LuYNi4Si4 (C2/m)

The starting structure is that of LuNi2Ge2 (I4/mmm), with Ge replaced by Si and half of the Lu replaced by Y in one ordered arrangement.

Method
Structure relaxed by PBEsol in the program VASP. Relaxed separately: the machine-learned potential SevenNet-l3i5.

Computing times, on virtual CPUs of a shared server
Method | k-points | One run
PBEsol (VASP) | 9×9×4 | 3.5 min on 4 CPUs
r2SCAN (VASP) | 9×9×4 | 9.1 min on 8 CPUs
SevenNet-l3i5 | n/a | under 1 s on 1 CPU
One run is the wall time to compute the 10-atom cell from scratch, at fixed geometry with those k-points, plus any analysis of its bands, orbitals and charges, which differs between methods.

The density of states is a broadened average over interpolated bands, and can be 20% or more from the value at the Fermi level itself. The properties listed below are for a state with no moment on Ni.

Structure
data_LuYNi4Si4
_symmetry_space_group_name_H-M 'C2/m'
_symmetry_Int_Tables_number 12
_cell_length_a 10.178
_cell_length_b 3.905
_cell_length_c 7.81
_cell_angle_alpha 90
_cell_angle_beta 112.55
_cell_angle_gamma 90
loop_
_atom_site_label
_atom_site_fract_x
_atom_site_fract_y
_atom_site_fract_z
Si1 0.6257 0 0.314
Si2 0.3727 0 0.1874
Ni1 0.7505 0 0.1268
Ni2 0.2502 0 0.3765
Y1 0 0 0
Lu1 0 0 0.5

Stability
At 0 K, SevenNet-l3i5 finds no imaginary vibration in a supercell of 80 atoms.

Properties
Method | Formation energy (eV/atom) | Volume per atom (Å³) | Bulk modulus (GPa) | Density of states at E_F (states/eV per atom)
PBEsol | −0.914 | 14.34 | n/a | 0.60
SevenNet-l3i5 | −0.860 | 14.76 | 139 | n/a

It has no band gap in PBEsol, and the states at the Fermi level are mainly Ni d.